Relaxed structures from a DFT study of O on N's site in Ta3N5 (Cmcm)

They can include metastable forms and reference structures, such as a clean host or a free molecule. Learned potentials proposed many of the starting structures, and made any amorphous part.

A periodic cell (N49OTa30, charge +1), relaxed in r2SCAN:
80
Lattice="0 -10.2616 0 0 0 10.2984 -9.6807 -5.1308 0" pbc="T T T"
Ta -0.002 -1.333 0.548
Ta -7.736 -11.633 0.614
Ta -3.865 -11.627 0.601
Ta -5.816 -6.496 0.603
Ta -1.942 -6.504 0.617
N -5.802 -12.229 0.765
N -7.771 -7.095 0.791
N -3.885 -7.098 0.764
N -0.002 -7.102 0.754
N -1.918 -1.957 0.802
N -7.726 -9.782 1.224
N -3.864 -9.783 1.222
N 0 -9.775 1.221
N -5.828 -4.652 1.22
N -1.948 -4.652 1.223
N -7.757 -12.691 2.573
Ta -7.692 -8.258 2.569
Ta -3.867 -8.256 2.572
Ta -0.014 -8.243 2.573
N -5.813 -7.611 2.571
N -1.94 -7.56 2.571
Ta -5.842 -3.126 2.572
Ta -2.017 -3.124 2.572
N -3.884 -2.492 2.572
O 0 -2.48 2.574
N -9.68 -14.907 3.926
N -7.73 -9.782 3.924
N -3.858 -9.783 3.925
N -5.818 -4.652 3.926
N -1.94 -4.651 3.922
N -7.77 -7.093 4.349
N -1.916 -1.961 4.344
N -5.803 -12.229 4.377
N -3.886 -7.1 4.377
N -0.005 -7.102 4.388
Ta -7.74 -11.635 4.53
Ta -3.867 -11.628 4.545
Ta -5.82 -6.497 4.545
Ta -1.946 -6.5 4.53
Ta -0.001 -1.335 4.594
Ta -9.678 -13.988 5.769
Ta -7.745 -8.898 5.761
Ta -3.874 -8.886 5.764
Ta -5.8 -3.757 5.764
Ta -1.93 -3.766 5.761
N -7.734 -13.413 5.908
N -9.676 -8.284 5.915
N -5.812 -8.288 5.907
N -1.937 -8.283 5.911
N -3.859 -3.158 5.905
N -7.745 -10.741 6.372
N -3.864 -10.743 6.371
N -9.68 -5.599 6.378
N -5.818 -5.612 6.373
N -1.939 -5.61 6.372
N -9.672 -12.959 7.721
N -5.793 -12.961 7.723
Ta -7.72 -12.275 7.722
Ta -3.848 -12.281 7.723
N -7.738 -7.832 7.724
N -3.871 -7.833 7.722
Ta -9.666 -7.159 7.722
Ta -5.8 -7.149 7.722
Ta -1.929 -7.145 7.723
N -1.926 -2.701 7.719
N -7.746 -10.742 9.07
N -3.859 -10.744 9.07
N -5.807 -5.612 9.07
N -1.933 -5.61 9.069
N 0 -0.467 9.062
N -7.735 -13.415 9.537
N -9.678 -8.285 9.53
N -5.811 -8.29 9.54
N -1.938 -8.282 9.537
N -3.86 -3.158 9.542
Ta -9.679 -13.986 9.679
Ta -7.746 -8.895 9.678
Ta -3.876 -8.886 9.677
Ta -5.803 -3.757 9.676
Ta -1.933 -3.769 9.682

A periodic cell (N49OTa30, charge +1), relaxed in r2SCAN:
80
Lattice="0 -10.2616 0 0 0 10.2984 -9.6807 -5.1308 0" pbc="T T T"
Ta -7.747 -11.64 0.618
Ta -3.872 -11.631 0.623
Ta -9.676 -6.553 0.589
Ta -5.796 -6.501 0.619
Ta -1.922 -6.512 0.626
N -9.679 -12.3 0.751
N -5.814 -12.228 0.759
N -7.742 -7.094 0.763
N -3.865 -7.102 0.76
N -1.935 -1.956 0.766
N -7.763 -9.784 1.223
N -3.878 -9.779 1.226
O 0 -9.778 1.192
N -1.917 -4.651 1.222
N -5.809 -4.649 1.225
N -7.751 -12.705 2.574
Ta -7.749 -8.247 2.573
Ta -3.886 -8.247 2.573
Ta -0.009 -8.229 2.628
N -5.811 -7.567 2.574
N -1.937 -7.565 2.575
Ta -5.817 -3.116 2.573
Ta -1.952 -3.115 2.574
N -3.875 -2.439 2.571
N -0.003 -2.42 2.565
N -9.679 -14.914 3.894
N -7.735 -9.78 3.925
N -3.861 -9.779 3.926
N -5.805 -4.647 3.926
N -1.933 -4.647 3.923
N -5.806 -12.228 4.385
N -7.746 -7.104 4.382
N -3.876 -7.098 4.386
N -0.002 -7.104 4.364
N -1.936 -1.975 4.383
Ta -7.727 -11.626 4.53
Ta -3.868 -11.629 4.532
Ta -9.678 -6.516 4.52
Ta -5.81 -6.498 4.534
Ta -1.952 -6.493 4.531
Ta -9.677 -14.028 5.753
Ta -7.737 -8.891 5.767
Ta -3.866 -8.893 5.765
Ta -5.803 -3.764 5.765
Ta -1.933 -3.758 5.766
N -7.744 -13.421 5.912
N -9.672 -8.28 5.905
N -5.802 -8.292 5.915
N -1.923 -8.288 5.91
N -3.864 -3.162 5.915
N -7.743 -10.745 6.372
N -3.863 -10.743 6.372
N -9.677 -5.609 6.359
N -5.818 -5.612 6.375
N -1.936 -5.613 6.372
N -9.673 -12.989 7.732
N -5.793 -12.946 7.723
Ta -7.705 -12.275 7.717
Ta -3.845 -12.275 7.725
N -7.744 -7.83 7.728
N -3.865 -7.82 7.723
Ta -9.663 -7.13 7.71
Ta -5.799 -7.145 7.724
Ta -1.944 -7.141 7.72
N -1.914 -2.698 7.727
N -7.751 -10.746 9.072
N -3.861 -10.746 9.075
N -9.674 -5.6 9.087
N -5.794 -5.615 9.074
N -1.918 -5.614 9.072
N -7.732 -13.428 9.532
N -5.806 -8.298 9.538
N -1.935 -8.293 9.535
N -3.861 -3.166 9.54
Ta -9.678 -13.976 9.575
N -9.675 -8.244 9.57
Ta -7.737 -8.896 9.68
Ta -3.875 -8.896 9.681
Ta -5.801 -3.765 9.682
Ta -1.942 -3.769 9.68

A periodic cell (N49OTa30, charge +1), relaxed in r2SCAN:
80
Lattice="0 -10.2616 0 0 0 10.2984 -9.6807 -5.1308 0" pbc="T T T"
Ta -7.692 -11.622 0.616
Ta -3.856 -11.621 0.618
Ta -9.677 -6.51 0.64
Ta -5.819 -6.491 0.615
Ta -1.986 -6.497 0.621
O -9.68 -12.187 0.759
N -5.809 -12.196 0.756
N -7.747 -7.101 0.755
N -3.873 -7.062 0.754
N -1.935 -1.966 0.761
N -9.672 -14.88 1.184
N -7.743 -9.778 1.223
N -3.87 -9.764 1.213
N -5.821 -4.635 1.216
N -1.949 -4.648 1.224
N -7.775 -12.698 2.538
N -1.913 -7.571 2.534
Ta -3.879 -8.251 2.577
Ta -0.009 -8.306 2.631
Ta -7.749 -8.245 2.572
N -5.806 -7.57 2.563
Ta -5.825 -3.119 2.578
Ta -1.953 -3.112 2.575
N -3.885 -2.435 2.566
N -0.005 -2.423 2.567
N -7.747 -9.781 3.92
N -3.861 -9.78 3.92
N -0.007 -9.791 3.925
N -5.81 -4.65 3.92
N -1.925 -4.65 3.92
N -5.822 -12.233 4.375
N -7.742 -7.101 4.38
N -3.863 -7.101 4.372
N -0.003 -7.116 4.395
N -1.942 -1.972 4.383
Ta -7.75 -11.629 4.528
Ta -3.878 -11.635 4.529
Ta -9.68 -6.523 4.545
Ta -5.803 -6.503 4.529
Ta -1.933 -6.496 4.533
Ta -9.68 -14.022 5.788
Ta -7.731 -8.898 5.762
Ta -3.862 -8.898 5.762
Ta -5.811 -3.766 5.764
Ta -1.94 -3.763 5.764
N -7.741 -13.423 5.914
N -9.673 -8.296 5.902
N -5.795 -8.29 5.909
N -1.93 -8.292 5.916
N -3.873 -3.16 5.908
N -7.741 -10.747 6.369
N -3.879 -10.747 6.368
N -9.677 -5.622 6.371
N -5.804 -5.617 6.369
N -1.938 -5.616 6.369
N -9.674 -12.97 7.716
N -5.808 -12.959 7.725
Ta -7.73 -12.276 7.726
Ta -3.86 -12.284 7.721
N -7.732 -7.841 7.723
N -3.856 -7.826 7.73
Ta -9.667 -7.172 7.713
Ta -5.79 -7.151 7.721
Ta -1.92 -7.141 7.73
N -1.931 -2.707 7.718
N -7.746 -10.741 9.073
N -3.85 -10.741 9.065
N -5.82 -5.609 9.066
N -1.922 -5.609 9.072
N -0.001 -0.497 9.052
N -9.679 -8.277 9.543
N -5.798 -8.286 9.545
N -3.875 -3.153 9.542
N -7.76 -13.407 9.56
Ta 0 -8.946 9.622
N -1.913 -8.273 9.568
Ta -7.742 -8.884 9.671
Ta -3.866 -8.895 9.661
Ta -5.818 -3.763 9.667
Ta -1.941 -3.758 9.68

A periodic cell (N99OTa60, charge +1), relaxed in r2SCAN:
160
Lattice="5.8084 -5.1308 10.2984 5.8084 -5.1308 -10.2984 13.553 5.1308 0" pbc="T T T"
Ta 15.481 -1.368 -9.679
N 13.549 -1.97 -9.539
O 5.806 -4.646 -9.099
Ta 9.681 -3.113 -7.725
Ta 13.548 -3.115 -7.727
N 11.615 -2.429 -7.726
N 15.487 -2.431 -7.725
N 5.806 -4.651 -6.403
N 9.684 -4.647 -6.375
N 13.551 -4.648 -6.376
N 15.485 0.486 -6.374
N 9.682 -1.968 -5.911
N 13.552 -1.971 -5.913
N 17.423 -1.968 -5.913
N 21.3 -1.967 -5.913
Ta 9.683 -6.498 -5.771
Ta 7.759 -1.36 -5.765
Ta 11.62 -1.365 -5.768
Ta 15.486 -1.368 -5.768
Ta 19.36 -1.379 -5.773
Ta 5.808 -3.762 -4.525
Ta 9.683 -3.76 -4.532
Ta 13.554 -3.761 -4.534
Ta 17.425 -3.761 -4.532
Ta 15.488 1.367 -4.532
N 3.871 -3.16 -4.392
N 7.743 -3.161 -4.395
N 11.618 -3.16 -4.39
N 15.49 -3.159 -4.39
N 19.363 -3.152 -4.396
N 13.553 1.977 -4.387
N 9.68 -5.613 -3.924
N 13.559 -5.614 -3.924
N 7.747 -0.484 -3.926
N 11.62 -0.482 -3.925
N 15.486 -0.482 -3.924
N 19.36 -0.48 -3.937
N 11.618 -7.848 -2.559
Ta 9.663 -7.141 -2.58
Ta 13.578 -7.141 -2.58
N 5.809 -2.709 -2.583
N 9.682 -2.703 -2.576
N 13.553 -2.704 -2.576
N 17.425 -2.698 -2.577
N 21.295 -2.694 -2.579
Ta 3.876 -2.018 -2.576
Ta 7.75 -2.02 -2.575
Ta 11.622 -2.018 -2.578
Ta 15.489 -2.018 -2.577
Ta 19.358 -2.014 -2.576
N 11.626 2.434 -2.569
N 15.485 2.434 -2.571
Ta 13.557 3.132 -2.59
N 9.687 -5.62 -1.224
N 13.552 -5.619 -1.223
N 17.425 -5.612 -1.226
N 21.29 -5.614 -1.225
N 3.886 -0.484 -1.227
N 7.748 -0.485 -1.228
N 11.628 -0.477 -1.23
N 15.48 -0.477 -1.23
N 19.363 -0.483 -1.23
N 9.672 -8.298 -0.764
N 13.562 -8.298 -0.765
N 3.872 -3.163 -0.761
N 7.747 -3.163 -0.763
N 11.617 -3.155 -0.762
N 15.486 -3.156 -0.761
N 19.358 -3.157 -0.766
N 9.684 1.968 -0.759
Ta 11.617 -8.845 -0.713
N 13.554 2.022 -0.722
Ta 5.813 -3.764 -0.621
Ta 9.684 -3.766 -0.618
Ta 13.55 -3.764 -0.618
Ta 17.42 -3.761 -0.62
Ta 21.288 -3.762 -0.619
Ta 7.745 1.366 -0.62
Ta 11.608 1.367 -0.62
Ta 15.5 1.368 -0.62
Ta 9.685 -6.508 0.621
Ta 13.547 -6.507 0.62
Ta 17.422 -6.497 0.618
Ta 3.88 -1.368 0.618
Ta 7.749 -1.369 0.616
Ta 11.619 -1.365 0.618
Ta 15.487 -1.365 0.618
Ta 19.361 -1.369 0.616
Ta 13.553 3.709 0.588
N 11.616 -7.167 0.751
N 15.484 -7.1 0.761
N 5.812 -1.972 0.759
N 9.683 -1.974 0.757
N 13.552 -1.973 0.758
N 17.424 -1.967 0.758
N 21.301 -1.969 0.76
N 11.615 3.176 0.767
N 15.492 3.176 0.767
N 9.696 -4.655 1.226
N 13.535 -4.654 1.226
N 5.809 -4.648 1.222
N 17.419 -4.646 1.224
N 21.286 -4.647 1.225
N 3.879 0.483 1.224
N 7.745 0.482 1.223
N 11.614 0.489 1.222
N 15.489 0.49 1.222
Ta 11.613 -8.226 2.635
N 9.679 -7.567 2.576
N 13.551 -7.569 2.577
Ta 5.808 -3.113 2.568
Ta 9.68 -3.113 2.57
Ta 13.548 -3.113 2.572
Ta 17.418 -3.112 2.571
Ta 21.288 -3.113 2.573
N 3.874 -2.43 2.574
N 7.746 -2.431 2.573
N 11.617 -2.426 2.572
N 15.486 -2.426 2.571
N 19.358 -2.427 2.572
Ta 11.607 2.019 2.58
Ta 15.492 2.019 2.579
N 13.553 2.712 2.565
N 5.806 -4.651 3.921
N 9.675 -4.647 3.921
N 13.558 -4.646 3.922
N 17.426 -4.645 3.923
N 11.615 0.484 3.923
N 15.489 0.484 3.923
N 11.615 -7.1 4.37
N 5.81 -1.972 4.384
N 9.681 -1.973 4.387
N 13.552 -1.973 4.388
N 17.422 -1.97 4.386
N 21.294 -1.967 4.386
Ta 9.663 -6.491 4.533
Ta 7.746 -1.368 4.527
Ta 11.616 -1.368 4.53
Ta 15.486 -1.369 4.53
Ta 19.355 -1.374 4.527
Ta 5.81 -3.76 5.745
Ta 9.684 -3.76 5.764
Ta 13.556 -3.76 5.768
Ta 17.427 -3.763 5.765
Ta 15.491 1.369 5.764
N 3.877 -3.159 5.911
N 7.743 -3.16 5.912
N 11.619 -3.16 5.911
N 15.493 -3.158 5.912
N 9.68 -5.614 6.373
N 11.623 -0.481 6.373
N 15.491 -0.48 6.374
N 19.362 -0.476 6.374
N 9.686 -2.695 7.72
N 13.558 -2.7 7.724
Ta 11.628 -2.013 7.723
Ta 15.496 -2.016 7.723
N 19.364 -0.47 9.092
N 11.62 -3.159 9.536
Ta 9.69 -3.763 9.679

A periodic cell (N49OTa30, charge +1), relaxed in HSE06:
80
Lattice="0 -10.2616 0 0 0 10.2984 -9.6807 -5.1308 0" pbc="T T T"
Ta -7.745 -11.643 0.617
Ta -3.871 -11.634 0.622
Ta -9.675 -6.556 0.588
Ta -5.795 -6.504 0.618
Ta -1.921 -6.515 0.625
N -9.678 -12.31 0.756
N -5.813 -12.239 0.764
N -7.741 -7.103 0.768
N -3.864 -7.112 0.765
N -1.934 -1.966 0.771
N -7.764 -9.786 1.215
N -3.88 -9.782 1.218
O -0.001 -9.781 1.183
N -5.81 -4.652 1.217
N -1.918 -4.654 1.214
N -7.748 -12.71 2.574
Ta -7.748 -8.255 2.573
Ta -3.884 -8.255 2.573
Ta -0.007 -8.237 2.628
N -5.808 -7.572 2.573
N -1.934 -7.57 2.574
Ta -5.815 -3.124 2.573
Ta -1.95 -3.123 2.574
N -3.873 -2.444 2.57
N 0 -2.426 2.564
N -9.68 -14.916 3.902
N -7.736 -9.782 3.933
N -3.861 -9.781 3.934
N -5.806 -4.649 3.934
N -1.934 -4.65 3.931
N -5.805 -12.238 4.38
N -7.745 -7.113 4.377
N -3.875 -7.107 4.382
N 0 -7.114 4.36
N -1.935 -1.984 4.379
Ta -7.726 -11.629 4.531
Ta -3.866 -11.632 4.534
Ta -9.677 -6.519 4.521
Ta -5.809 -6.501 4.535
Ta -1.95 -6.496 4.532
Ta -9.678 -14.025 5.752
Ta -7.738 -8.888 5.765
Ta -3.867 -8.89 5.763
Ta -5.804 -3.761 5.763
Ta -1.934 -3.755 5.765
N -7.745 -13.412 5.917
N -9.674 -8.27 5.909
N -5.803 -8.282 5.919
N -1.924 -8.279 5.914
N -3.866 -3.152 5.919
N -7.742 -10.743 6.364
N -3.862 -10.741 6.364
N -9.676 -5.607 6.351
N -5.817 -5.61 6.367
N -1.935 -5.61 6.364
N -9.675 -12.984 7.733
N -5.796 -12.942 7.723
Ta -7.706 -12.267 7.717
Ta -3.846 -12.267 7.725
N -7.747 -7.825 7.729
N -3.868 -7.815 7.724
Ta -9.664 -7.121 7.71
Ta -5.801 -7.137 7.724
Ta -1.945 -7.132 7.721
N -1.917 -2.693 7.727
N -7.749 -10.743 9.081
N -3.86 -10.743 9.083
N -9.673 -5.598 9.095
N -5.793 -5.613 9.083
N -1.916 -5.612 9.08
N -7.733 -13.418 9.527
N -5.807 -8.288 9.533
N -1.936 -8.283 9.529
N -3.862 -3.155 9.535
Ta -9.678 -13.973 9.576
N -9.676 -8.234 9.565
Ta -7.738 -8.893 9.681
Ta -3.876 -8.892 9.682
Ta -5.802 -3.762 9.683
Ta -1.942 -3.766 9.681

A periodic cell (N49OTa30, net moment 1 μB), relaxed in HSE06:
80
Lattice="0 -10.2616 0 0 0 10.2984 -9.6807 -5.1308 0" pbc="T T T"
Ta -7.742 -11.649 0.619
Ta -3.868 -11.631 0.617
Ta -9.669 -6.558 0.579
Ta -5.794 -6.509 0.619
Ta -1.926 -6.522 0.623
N -9.673 -12.305 0.759
N -5.805 -12.236 0.769
N -7.748 -7.101 0.767
N -3.867 -7.11 0.769
N -1.932 -1.968 0.771
O -9.673 -14.914 1.191
N -7.759 -9.786 1.216
N -3.878 -9.778 1.22
N -5.809 -4.653 1.218
N -1.917 -4.657 1.215
N -7.738 -12.704 2.575
Ta -7.747 -8.252 2.574
Ta -3.888 -8.248 2.576
Ta -0.008 -8.227 2.624
N -5.814 -7.571 2.573
N -1.931 -7.573 2.577
Ta -5.809 -3.12 2.574
Ta -1.945 -3.123 2.576
N -3.867 -2.441 2.571
N -0.002 -2.423 2.566
N -7.743 -9.781 3.931
N -3.873 -9.777 3.934
N -0.004 -9.783 3.897
N -5.81 -4.65 3.936
N -1.939 -4.653 3.933
N -9.671 -12.241 4.354
N -5.798 -12.235 4.378
N -7.749 -7.114 4.382
N -3.874 -7.104 4.385
N -1.934 -1.982 4.381
Ta -7.722 -11.632 4.534
Ta -3.861 -11.629 4.536
Ta -9.671 -6.517 4.521
Ta -5.805 -6.505 4.533
Ta -1.948 -6.506 4.532
Ta -9.679 -14.011 5.754
Ta -7.74 -8.885 5.764
Ta -3.866 -8.883 5.77
Ta -5.81 -3.76 5.771
Ta -1.941 -3.759 5.766
N -7.738 -13.409 5.901
N -5.813 -8.284 5.915
N -1.927 -8.281 5.9
N -3.861 -3.151 5.911
N 0.001 -3.14 5.911
N -7.735 -10.744 6.365
N -3.857 -10.739 6.366
N -9.668 -5.602 6.351
N -5.81 -5.612 6.368
N -1.926 -5.617 6.365
N -9.672 -12.989 7.727
N -5.792 -12.948 7.723
Ta -7.71 -12.275 7.719
Ta -3.857 -12.269 7.726
N -7.757 -7.829 7.726
N -3.875 -7.821 7.719
Ta -9.67 -7.125 7.704
Ta -5.799 -7.148 7.724
Ta -1.943 -7.149 7.718
N -1.921 -2.697 7.727
N -7.753 -10.744 9.078
N -3.858 -10.739 9.082
N -9.678 -5.593 9.096
N -5.797 -5.615 9.081
N -1.923 -5.618 9.079
N -7.726 -13.414 9.542
N -5.815 -8.286 9.533
N -1.938 -8.281 9.538
N -3.86 -3.156 9.54
Ta -0.003 -8.831 9.572
N -0.001 -3.105 9.566
Ta -7.734 -8.892 9.681
Ta -3.872 -8.878 9.682
Ta -5.809 -3.762 9.681
Ta -1.947 -3.769 9.682

A periodic cell (N49OTa30, charge +1), relaxed in DD-RSH-CAM:
80
Lattice="0 -10.2616 0 0 0 10.2984 -9.6807 -5.1308 0" pbc="T T T"
Ta -7.745 -11.643 0.618
Ta -3.871 -11.634 0.623
Ta -9.675 -6.556 0.589
Ta -5.795 -6.504 0.619
Ta -1.921 -6.515 0.626
N -9.678 -12.311 0.757
N -5.813 -12.239 0.766
N -7.741 -7.104 0.769
N -3.864 -7.113 0.766
N -1.934 -1.967 0.772
N -7.764 -9.787 1.215
N -3.88 -9.783 1.218
O -0.001 -9.782 1.183
N -5.81 -4.653 1.217
N -1.918 -4.655 1.213
N -7.748 -12.713 2.574
Ta -7.748 -8.258 2.573
Ta -3.885 -8.258 2.573
Ta -0.008 -8.24 2.628
N -5.808 -7.574 2.573
N -1.934 -7.572 2.574
Ta -5.816 -3.127 2.572
Ta -1.951 -3.126 2.574
N -3.873 -2.446 2.57
N -0.001 -2.428 2.564
N -9.679 -14.917 3.902
N -7.735 -9.783 3.934
N -3.861 -9.782 3.935
N -5.805 -4.65 3.934
N -1.934 -4.651 3.932
N -5.805 -12.239 4.379
N -7.745 -7.114 4.376
N -3.875 -7.108 4.381
N 0 -7.115 4.358
N -1.935 -1.985 4.377
Ta -7.726 -11.63 4.53
Ta -3.866 -11.633 4.533
Ta -9.677 -6.52 4.52
Ta -5.809 -6.501 4.534
Ta -1.95 -6.496 4.531
Ta -9.678 -14.025 5.753
Ta -7.738 -8.888 5.766
Ta -3.867 -8.89 5.764
Ta -5.804 -3.761 5.764
Ta -1.934 -3.754 5.766
N -7.744 -13.411 5.918
N -9.674 -8.269 5.91
N -5.803 -8.281 5.92
N -1.924 -8.278 5.915
N -3.865 -3.151 5.921
N -7.743 -10.742 6.363
N -3.863 -10.74 6.364
N -9.677 -5.606 6.35
N -5.818 -5.609 6.366
N -1.936 -5.61 6.363
N -9.675 -12.982 7.733
N -5.796 -12.939 7.723
Ta -7.705 -12.264 7.717
Ta -3.846 -12.264 7.725
N -7.747 -7.823 7.729
N -3.868 -7.813 7.724
Ta -9.664 -7.119 7.71
Ta -5.801 -7.135 7.724
Ta -1.945 -7.13 7.721
N -1.917 -2.691 7.727
N -7.749 -10.742 9.081
N -3.86 -10.743 9.083
N -9.673 -5.597 9.096
N -5.793 -5.612 9.083
N -1.916 -5.611 9.08
N -7.733 -13.417 9.526
N -5.807 -8.287 9.532
N -1.936 -8.282 9.528
N -3.862 -3.155 9.534
Ta -9.679 -13.973 9.575
N -9.676 -8.233 9.564
Ta -7.738 -8.893 9.68
Ta -3.876 -8.892 9.681
Ta -5.802 -3.762 9.682
Ta -1.943 -3.765 9.68

A periodic cell (N49OTa30, net moment 1 μB), relaxed in DD-RSH-CAM:
80
Lattice="0 -10.2616 0 0 0 10.2984 -9.6807 -5.1308 0" pbc="T T T"
Ta -7.742 -11.649 0.62
Ta -3.867 -11.631 0.618
Ta -9.669 -6.552 0.584
Ta -5.794 -6.509 0.62
Ta -1.925 -6.522 0.624
N -9.673 -12.306 0.76
N -5.805 -12.237 0.771
N -7.749 -7.101 0.768
N -3.867 -7.111 0.77
N -1.932 -1.968 0.773
O -9.673 -14.913 1.187
N -7.759 -9.786 1.215
N -3.879 -9.78 1.219
N -5.809 -4.654 1.217
N -1.918 -4.658 1.215
N -7.739 -12.707 2.574
Ta -7.748 -8.254 2.574
Ta -3.888 -8.251 2.576
Ta -0.009 -8.235 2.621
N -5.814 -7.573 2.573
N -1.93 -7.577 2.576
Ta -5.809 -3.123 2.574
Ta -1.945 -3.125 2.576
N -3.867 -2.443 2.57
N -0.002 -2.425 2.566
N -7.742 -9.783 3.932
N -3.872 -9.778 3.934
N -0.003 -9.786 3.897
N -5.81 -4.652 3.936
N -1.939 -4.655 3.933
N -9.671 -12.245 4.349
N -5.799 -12.237 4.376
N -7.749 -7.115 4.382
N -3.874 -7.106 4.383
N -1.934 -1.984 4.38
Ta -7.722 -11.633 4.532
Ta -3.861 -11.63 4.534
Ta -9.671 -6.519 4.52
Ta -5.805 -6.505 4.531
Ta -1.948 -6.507 4.53
Ta -9.679 -14.012 5.754
Ta -7.74 -8.885 5.764
Ta -3.866 -8.883 5.77
Ta -5.81 -3.76 5.771
Ta -1.942 -3.759 5.767
N -7.739 -13.408 5.903
N -5.813 -8.283 5.918
N -1.927 -8.28 5.902
N -3.861 -3.15 5.913
N 0.001 -3.14 5.913
N -7.736 -10.744 6.364
N -3.857 -10.738 6.366
N -9.668 -5.602 6.35
N -5.81 -5.611 6.367
N -1.926 -5.617 6.364
N -9.672 -12.99 7.73
N -5.793 -12.946 7.724
Ta -7.709 -12.272 7.72
Ta -3.856 -12.266 7.726
N -7.757 -7.827 7.726
N -3.875 -7.819 7.719
Ta -9.67 -7.122 7.704
Ta -5.798 -7.145 7.724
Ta -1.943 -7.146 7.719
N -1.92 -2.695 7.727
N -7.753 -10.742 9.079
N -3.857 -10.738 9.083
N -9.678 -5.591 9.097
N -5.797 -5.614 9.082
N -1.923 -5.616 9.079
N -7.726 -13.413 9.54
N -5.815 -8.285 9.531
N -1.938 -8.28 9.536
N -3.86 -3.155 9.538
Ta -0.003 -8.832 9.575
N -0.001 -3.099 9.567
Ta -7.735 -8.891 9.68
Ta -3.873 -8.878 9.682
Ta -5.809 -3.761 9.68
Ta -1.947 -3.767 9.681
